Computed properties of Pd4CdO8 (R-3m)

Pd4CdO8 was built from Ni4ZnO8 (R-3m) by replacing Ni by Pd, then replacing Zn by Cd.

How was it computed?
Structure relaxed by r2SCAN in the program VASP. Relaxed separately: the machine-learned potential SevenNet-l3i5.

Computing times, on virtual CPUs of a shared Intel Xeon server
Method | k-points | One run
r2SCAN (VASP) | 7×7×7 | not given
r2SCAN (GPAW) | 7×7×7 | 25 min on 8 CPUs
MGGAC (VASP) | 7×7×7 | not given
SevenNet-l3i5 | n/a | 1 s on 1 CPU
PBEsol+DMFT (w2dynamics) | 8×8×8 | not given
One run is the wall time to compute the 13-atom cell from scratch, at fixed geometry with those k-points, plus any analysis of its bands, orbitals and charges, which differs between methods. DMFT's k-points and times are for primitive cells, which can have fewer atoms, and one run covers its bands and all the iterations of its loop.

A machine-learned potential finds that this structure, once disturbed, distorts and gains at least 24 meV per atom. The density of states is a broadened average over interpolated bands, and can be 20% or more from the value at the Fermi level itself.

Where are the atoms?
The crystal is trigonal (R-3m). Its primitive cell in fractional coordinates:
a, b, c = 6.515, 6.515, 6.515 Å; α, β, γ = 56.51°, 56.51°, 56.51°
O 0.2273 0.2273 0.2273
O 0.7727 0.7727 0.7727
O 0.2574 0.7921 0.2574
O 0.7426 0.2079 0.7426
O 0.2574 0.2574 0.7921
O 0.7426 0.7426 0.2079
O 0.7921 0.2574 0.2574
O 0.2079 0.7426 0.7426
Pd 0.5 0.5 0.5
Pd 0 0 0.5
Pd 0.5 0 0
Pd 0 0.5 0
Cd 0 0 0

What does the calculation predict?
Property | r2SCAN | SevenNet-l3i5
Formation energy (eV/atom) | −0.553 | −0.395
Volume per atom (Å³) | 13.83 | 14.32
Density of states within 0.4 eV of E_F (states/eV per atom) | 0.62 | n/a

It has no band gap in r2SCAN, and the states at the Fermi level are mainly Pd d and O p. The hybrid HSE06 in the program VASP has no result, as it failed a test of convergence. Dynamical mean-field theory (PBEsol+DMFT in w2dynamics; U = 5.2 eV and J = 0.7 eV on Pd d; a static U of 8 eV on O p) describes the paramagnet at 600 K. Such results depend on U and J, and a gap is typically 0.6 eV off. The paramagnet is an insulator, whose states are 47% Pd d just below the gap and 1% just above. It has a gap of about 0.7 eV and unscreened d moments of up to 1.6 μB.

What is known of its stability?
At 0 K, SevenNet-l3i5 finds it unstable against strain.